Relaxed structures: HfSn3O8

In HfSn3O8, every Sn atom was replaced by Ti, Ge or Nb. Each began in the structure of HfSn3O8, and the atoms and the lattice relaxed within its symmetry.

HfTi3O8 (P-42m), unstable to distortion according to a learned potential, relaxed in r2SCAN:
{"group": "P-42m", "cell": {"a": 4.845, "c": 5.166}, "sites": [["Hf", "1a", 0, 0, 0], ["O", "4n", 0.2301, 0.2301, 0.3333], ["O", "4n", 0.2674, 0.2674, 0.8202], ["Ti", "1d", 0.5, 0.5, 0], ["Ti", "2f", 0, 0.5, 0.5]]}

HfGe3O8 (P-42m), unstable to distortion according to a learned potential, relaxed in r2SCAN:
{"group": "P-42m", "cell": {"a": 4.679, "c": 5.535}, "sites": [["Ge", "1d", 0.5, 0.5, 0], ["Ge", "2f", 0, 0.5, 0.5], ["Hf", "1a", 0, 0, 0], ["O", "4n", 0.232, 0.232, 0.3538], ["O", "4n", 0.2713, 0.2713, 0.84]]}

HfGe3O8 (P-42m), unstable to distortion according to a learned potential, relaxed in PBEsol:
{"group": "P-42m", "cell": {"a": 4.702, "c": 5.414}, "sites": [["Ge", "1d", 0.5, 0.5, 0], ["Ge", "2f", 0, 0.5, 0.5], ["Hf", "1a", 0, 0, 0], ["O", "4n", 0.2291, 0.2291, 0.346], ["O", "4n", 0.2713, 0.2713, 0.8337]]}

HfNb3O8 (P-42m), relaxed in PBEsol:
{"group": "P-42m", "cell": {"a": 5.001, "c": 5.093}, "sites": [["Hf", "1a", 0, 0, 0], ["Nb", "1d", 0.5, 0.5, 0], ["Nb", "2f", 0, 0.5, 0.5], ["O", "4n", 0.2119, 0.2119, 0.2989], ["O", "4n", 0.2745, 0.2745, 0.7919]]}

HfGe3O8 (P-42m), held on the lattice of HfSn3O8, relaxed in r2SCAN:
{"group": "P-42m", "cell": {"a": 5.036, "c": 5.357}, "sites": [["Ge", "1d", 0.5, 0.5, 0], ["Ge", "2f", 0, 0.5, 0.5], ["Hf", "1a", 0, 0, 0], ["O", "4n", 0.2289, 0.2289, 0.3543], ["O", "4n", 0.272, 0.272, 0.8493]]}

HfGe3O8 (P-42m), held on the lattice of HfSn3O8, relaxed in PBEsol:
{"group": "P-42m", "cell": {"a": 5.041, "c": 5.332}, "sites": [["Ge", "1d", 0.5, 0.5, 0], ["Ge", "2f", 0, 0.5, 0.5], ["Hf", "1a", 0, 0, 0], ["O", "4n", 0.2272, 0.2272, 0.3475], ["O", "4n", 0.2716, 0.2716, 0.8441]]}
